Computed properties of Ga4AlAs2Bi3 (Imm2)

Ga4AlAs2Bi3 was modelled from Ga4AlAs2Sb3 (Imm2; itself made from GaSb by substitution) by replacing Sb by Bi.

Method
Our DFT code relaxed the cell in r2SCAN, with our DFT code's soft PAW datasets, plane waves to 500 eV, Gaussian smearing of 0.1 eV. A copy was also relaxed with PBEsol (our DFT code).

Computing times, on virtual CPUs of a shared AMD EPYC server
Method | k-points | One run
r2SCAN (our DFT code) | 7×7×7 | 3.7 min on 1 CPU
PBEsol (our DFT code) | 7×7×7 | 1.9 min on 1 CPU
r2SCAN+SOC (our DFT code) | 7×7×7 | 3.1 min on 4 CPUs
TASK (VASP) | 7×7×7 | not given
HISS (our DFT code) | 7×7×7 | 83 s on 16 CPUs
HSE06 (our DFT code) | 7×7×7 | 84 s on 16 CPUs
One run is the wall time to compute the 10-atom cell from scratch, at fixed geometry with those k-points, plus any analysis of its bands, orbitals and charges, which differs between methods.

For the thermal conductivity, force constants were fitted to randomly displaced supercells, with k-meshes of their own, for the phonons' Boltzmann equation with three-phonon, four-phonon and isotope scattering. The crystal is perfect, ordered and at its 0 K volume, and conduction and scattering by electrons are left out. With r2SCAN or PBEsol, half of about 90 measured crystals came within a fifth and nine in ten within a factor of 2, not counting the softest and most anharmonic, for which no value is given. Where a gap was too narrow for Born charges, long-range dipole forces are left out, which in tests changed a value by up to about 10%. A random alloy can conduct several times less than an ordered one, and tens of times less if its masses differ widely. A learned potential lacks long-range dipole forces, and is typically 10 to 25% from DFT.

Structure
The crystal is orthorhombic (Imm2). Its primitive cell in POSCAR format:
Ga4AlAs2Bi3
1.0
-4.2968 0 0
0 0 -6.0831
2.1484 -10.7213 -3.0415
Al Ga As Bi
1 4 2 3
Direct
0.5 0.522 0
0.1005 0.8734 0.201
0.8995 0.0744 0.799
0.6888 0.3268 0.3776
0.3112 0.7044 0.6224
0.5957 0.6565 0.1914
0.4043 0.8479 0.8086
0 0.2489 0
0.7989 0.449 0.5977
0.2011 0.0467 0.4023

Properties
Property | Method and value
Formation energy (eV/atom) | r2SCAN gives −0.167, PBEsol gives −0.062
Volume per atom (Å³) | r2SCAN gives 28.02, PBEsol gives 27.81
Mean lattice thermal conductivity at 300 K (W/(m K)) | r2SCAN gives 10.0, PBEsol gives 7.0
Bulk modulus (GPa) | PBEsol gives 50

It has no band gap in r2SCAN. It has none in HISS or HSE06 either.

Stability
At 0 K, r2SCAN finds no imaginary vibration at the zone centre.